Relaxed structures: Nb2W2S5Se3

In Nb2W2S5Se3, one Se atom in 6 (site 1 of 3) was replaced by P, Cl or Br. All runs used one cell of 24 atoms, in which the atoms and the lattice relaxed.

Nb2W2S5Se3 (P1), relaxed in rVV10:
24
Lattice="0.0009 -6.6869 0.0003 1.2075 3.3436 -5.6661 11.7538 1.6699 5.45" pbc="T T T"
W 4.029 -1.672 -4.083
W 4.029 1.671 -4.083
S 2.343 -3.344 -3.453
S 2.342 0 -3.453
Se 5.501 0 -2.78
Se 5.5 3.343 -2.78
W 3.424 -3.344 -1.248
W 3.424 0 -1.248
S 1.736 -5.016 -0.622
S 1.735 -1.672 -0.622
S 8.14 -3.345 -0.263
S 8.139 -0.002 -0.263
Se 4.899 -1.672 0.051
Se 4.899 1.671 0.051
Se 11.353 -0.001 0.429
Se 11.352 3.342 0.429
Nb 9.427 -1.673 1.058
Nb 9.426 1.67 1.058
S 7.466 -5.017 2.578
S 7.465 -1.673 2.578
S 10.606 -1.673 3.24
S 10.605 1.671 3.239
Nb 8.852 -3.345 3.798
Nb 8.852 -0.001 3.798

P substituting for Se (site 1 of 3) in Nb2W2S5Se3 (P1), 1 in 6, relaxed in r2SCAN+rVV10:
24
Lattice="-0.0067 -6.6108 -0.0019 1.1979 3.305 -5.6024 11.6395 1.6664 5.3936" pbc="T T T"
W 4.017 1.656 -4.066
W 4.018 -1.649 -4.034
S 2.363 -3.288 -3.417
S 2.366 -0.008 -3.415
Se 5.444 0.005 -2.748
Se 5.447 3.305 -2.747
W 3.403 -3.274 -1.217
W 3.407 -0.024 -1.216
S 1.756 -4.953 -0.595
S 1.705 -1.647 -0.621
S 8.06 -3.286 -0.255
S 8.061 0.001 -0.257
P 4.706 -1.65 0.02
Se 4.852 1.655 0.046
Se 11.22 0.008 0.423
Se 11.218 3.313 0.424
Nb 9.323 1.659 1.042
Nb 9.331 -1.639 1.078
S 7.373 -1.643 2.542
S 7.396 -4.946 2.562
S 10.511 -1.645 3.213
S 10.478 1.662 3.209
Nb 8.759 -0.016 3.748
Nb 8.755 -3.27 3.751

P substituting for Se (site 1 of 3) in Nb2W2S5Se3 (P1), 1 in 6, relaxed in rVV10:
24
Lattice="-0.0083 -6.6908 -0.0016 1.208 3.3455 -5.6652 11.6529 1.6891 5.4373" pbc="T T T"
W 4.027 -1.668 -4.088
W 4.031 1.677 -4.123
S 2.35 -3.328 -3.462
S 2.354 -0.004 -3.461
Se 5.489 0.006 -2.785
Se 5.493 3.345 -2.784
W 3.408 -3.31 -1.237
W 3.413 -0.026 -1.236
S 1.737 -5.012 -0.612
S 1.684 -1.666 -0.638
S 8.034 -3.323 -0.263
S 8.038 0.005 -0.263
P 4.741 -1.67 0.013
Se 4.893 1.676 0.04
Se 11.278 0.011 0.428
Se 11.279 3.354 0.43
Nb 9.351 -1.659 1.044
Nb 9.34 1.683 1.026
S 7.387 -5.005 2.57
S 7.382 -1.66 2.56
S 10.515 -1.663 3.234
S 10.502 1.683 3.229
Nb 8.751 -3.322 3.811
Nb 8.755 -0.001 3.811

Cl substituting for Se (site 1 of 3) in Nb2W2S5Se3 (P1), 1 in 6, relaxed in r2SCAN+rVV10:
24
Lattice="-0.0002 -6.5828 0 1.1873 3.2914 -5.5756 11.5046 1.646 5.3532" pbc="T T T"
W 3.976 -1.645 -4.01
W 3.986 1.646 -3.996
S 2.302 -3.311 -3.381
S 2.302 0.02 -3.381
Se 5.443 -0.006 -2.729
Se 5.443 3.298 -2.729
W 3.396 -3.301 -1.225
W 3.396 0.009 -1.225
S 1.715 -4.937 -0.632
S 1.733 -1.645 -0.603
S 7.931 -3.289 -0.278
S 7.929 -0.002 -0.279
Cl 4.753 -1.646 0.04
Se 4.848 1.646 0.067
Se 11.093 -0.001 0.402
Se 11.088 3.293 0.401
Nb 9.206 -1.643 1.043
Nb 9.208 1.644 1.028
S 7.271 -4.936 2.523
S 7.254 -1.646 2.513
S 10.382 -1.646 3.176
S 10.366 1.646 3.176
Nb 8.64 -3.278 3.717
Nb 8.64 -0.013 3.714

Cl substituting for Se (site 1 of 3) in Nb2W2S5Se3 (P1), 1 in 6, relaxed in rVV10:
24
Lattice="-0.0003 -6.6655 0.0002 1.2012 3.333 -5.6447 11.5581 1.6668 5.4023" pbc="T T T"
W 3.992 -1.666 -4.065
W 4.004 1.667 -4.051
S 2.295 -3.354 -3.428
S 2.295 0.022 -3.428
Se 5.494 -0.006 -2.764
Se 5.495 3.339 -2.764
W 3.407 -3.342 -1.245
W 3.407 0.01 -1.245
S 1.701 -4.999 -0.647
S 1.72 -1.666 -0.617
S 7.959 -3.332 -0.292
S 7.958 0 -0.293
Cl 4.795 -1.666 0.039
Se 4.893 1.667 0.065
Se 11.181 0 0.4
Se 11.177 3.333 0.398
Nb 9.257 -1.665 1.025
Nb 9.26 1.666 1.021
S 7.297 -4.998 2.537
S 7.29 -1.667 2.533
S 10.436 -1.666 3.199
S 10.432 1.667 3.199
Nb 8.682 -3.328 3.759
Nb 8.681 -0.004 3.757

Br substituting for Se (site 1 of 3) in Nb2W2S5Se3 (P1), 1 in 6, relaxed in r2SCAN+rVV10:
24
Lattice="-0.0003 -6.5991 0 1.1852 3.2996 -5.59 11.5306 1.6503 5.3773" pbc="T T T"
W 3.967 -1.649 -4.025
W 3.975 1.65 -4.001
S 2.292 -3.316 -3.395
S 2.292 0.017 -3.395
Se 5.429 -0.005 -2.744
Se 5.429 3.305 -2.744
W 3.389 -3.318 -1.238
W 3.389 0.019 -1.238
S 1.704 -4.949 -0.632
S 1.745 -1.65 -0.603
S 7.95 -3.303 -0.264
S 7.951 0.005 -0.264
Br 4.903 -1.65 0.066
Se 4.835 1.65 0.059
Se 11.107 0.002 0.412
Se 11.106 3.298 0.411
Nb 9.228 -1.649 1.036
Nb 9.226 1.65 1.065
S 7.271 -4.949 2.533
S 7.296 -1.65 2.547
S 10.374 -1.649 3.193
S 10.406 1.65 3.193
Nb 8.66 -3.322 3.737
Nb 8.659 0.023 3.737

Br substituting for Se (site 1 of 3) in Nb2W2S5Se3 (P1), 1 in 6, relaxed in rVV10:
24
Lattice="-0.0004 -6.6839 0.0002 1.1991 3.3422 -5.6616 11.5935 1.6716 5.4309" pbc="T T T"
W 3.986 -1.67 -4.08
W 3.995 1.672 -4.057
S 2.287 -3.359 -3.441
S 2.288 0.018 -3.441
Se 5.483 -0.005 -2.779
Se 5.484 3.348 -2.78
W 3.402 -3.36 -1.256
W 3.402 0.019 -1.257
S 1.693 -5.012 -0.645
S 1.735 -1.67 -0.615
S 7.988 -3.343 -0.278
S 7.988 0.002 -0.278
Br 4.956 -1.671 0.067
Se 4.883 1.671 0.059
Se 11.2 0.001 0.409
Se 11.198 3.342 0.407
Nb 9.285 -1.67 1.038
Nb 9.283 1.671 1.046
S 7.316 -5.012 2.558
S 7.323 -1.671 2.561
S 10.454 -1.671 3.219
S 10.462 1.671 3.219
Nb 8.708 -3.348 3.779
Nb 8.707 0.006 3.779
